Relaxed structures: YNiAl5

In YNiAl5, every Ni atom was replaced by Cu, Rh or Pd. Each began in the structure of YNiAl5, and the atoms and the lattice relaxed within its symmetry.

YNiAl5 (P4/mmm), relaxed in BLYP (VASP):
{"group": "P4/mmm", "cell": {"a": 4.283, "c": 6.928}, "sites": [["Al", "1c", 0.5, 0.5, 0], ["Al", "4i", 0, 0.5, 0.3083], ["Ni", "1b", 0, 0, 0.5], ["Y", "1a", 0, 0, 0]]}

YCuAl5 (P4/mmm), relaxed in PBEsol (our DFT code):
{"group": "P4/mmm", "cell": {"a": 4.235, "c": 6.834}, "sites": [["Al", "1c", 0.5, 0.5, 0], ["Al", "4i", 0, 0.5, 0.3023], ["Cu", "1b", 0, 0, 0.5], ["Y", "1a", 0, 0, 0]]}

YCuAl5 (P4/mmm), relaxed in BLYP (VASP):
{"group": "P4/mmm", "cell": {"a": 4.365, "c": 6.961}, "sites": [["Al", "1c", 0.5, 0.5, 0], ["Al", "4i", 0, 0.5, 0.3031], ["Cu", "1b", 0, 0, 0.5], ["Y", "1a", 0, 0, 0]]}

YCuAl5 (P4/mmm), relaxed in r2SCAN+rVV10 (our DFT code):
{"group": "P4/mmm", "cell": {"a": 4.247, "c": 6.836}, "sites": [["Al", "1c", 0.5, 0.5, 0], ["Al", "4i", 0, 0.5, 0.3026], ["Cu", "1b", 0, 0, 0.5], ["Y", "1a", 0, 0, 0]]}

YRhAl5 (P4/mmm), relaxed in BLYP (VASP):
{"group": "P4/mmm", "cell": {"a": 4.345, "c": 7.029}, "sites": [["Al", "1c", 0.5, 0.5, 0], ["Al", "4i", 0, 0.5, 0.3063], ["Rh", "1b", 0, 0, 0.5], ["Y", "1a", 0, 0, 0]]}

YPdAl5 (P4/mmm), relaxed in BLYP (VASP):
{"group": "P4/mmm", "cell": {"a": 4.398, "c": 6.989}, "sites": [["Al", "1c", 0.5, 0.5, 0], ["Al", "4i", 0, 0.5, 0.299], ["Pd", "1b", 0, 0, 0.5], ["Y", "1a", 0, 0, 0]]}

YPdAl5 (P4/mmm), relaxed in r2SCAN+rVV10 (our DFT code):
{"group": "P4/mmm", "cell": {"a": 4.294, "c": 6.871}, "sites": [["Al", "1c", 0.5, 0.5, 0], ["Al", "4i", 0, 0.5, 0.2992], ["Pd", "1b", 0, 0, 0.5], ["Y", "1a", 0, 0, 0]]}

YPdAl5 (P4/mmm), held on the lattice of YNiAl5, relaxed in r2SCAN (our DFT code):
{"group": "P4/mmm", "cell": {"a": 4.201, "c": 6.807}, "sites": [["Al", "1c", 0.5, 0.5, 0], ["Al", "4i", 0, 0.5, 0.2978], ["Pd", "1b", 0, 0, 0.5], ["Y", "1a", 0, 0, 0]]}

YPdAl5 (P4/mmm), held on the lattice of YNiAl5, relaxed in PBEsol (our DFT code):
{"group": "P4/mmm", "cell": {"a": 4.182, "c": 6.787}, "sites": [["Al", "1c", 0.5, 0.5, 0], ["Al", "4i", 0, 0.5, 0.2971], ["Pd", "1b", 0, 0, 0.5], ["Y", "1a", 0, 0, 0]]}

YPdAl5 (P4/mmm), held on the lattice of YNiAl5, relaxed in BLYP (VASP):
{"group": "P4/mmm", "cell": {"a": 4.283, "c": 6.928}, "sites": [["Al", "1c", 0.5, 0.5, 0], ["Al", "4i", 0, 0.5, 0.2975], ["Pd", "1b", 0, 0, 0.5], ["Y", "1a", 0, 0, 0]]}

YPdAl5 (P4/mmm), held on the lattice of YNiAl5, relaxed in r2SCAN+rVV10 (our DFT code):
{"group": "P4/mmm", "cell": {"a": 4.193, "c": 6.794}, "sites": [["Al", "1c", 0.5, 0.5, 0], ["Al", "4i", 0, 0.5, 0.2977], ["Pd", "1b", 0, 0, 0.5], ["Y", "1a", 0, 0, 0]]}
